Relaxed structures: TiCoNiAl

In TiCoNiAl, every Ni atom was replaced by Cu or Ir. Each began in the structure of TiCoNiAl, and the atoms and the lattice relaxed within its symmetry.

TiCoCuAl (Pmmm), relaxed in PBEsol (VASP):
{"group": "Pmmm", "cell": {"a": 2.959, "b": 4.021, "c": 4.258}, "sites": [["Al", "1d", 0.5, 0, 0.5], ["Co", "1a", 0, 0, 0], ["Cu", "1g", 0, 0.5, 0.5], ["Ti", "1f", 0.5, 0.5, 0]]}

TiCoIrAl (Pmmm), held on the lattice of TiCoNiAl, spin-polarized, relaxed in PBEsol (VASP):
{"group": "Pmmm", "cell": {"a": 2.83, "b": 4.076, "c": 4.218}, "sites": [["Al", "1d", 0.5, 0, 0.5], ["Co", "1a", 0, 0, 0], ["Ir", "1g", 0, 0.5, 0.5], ["Ti", "1f", 0.5, 0.5, 0]]}
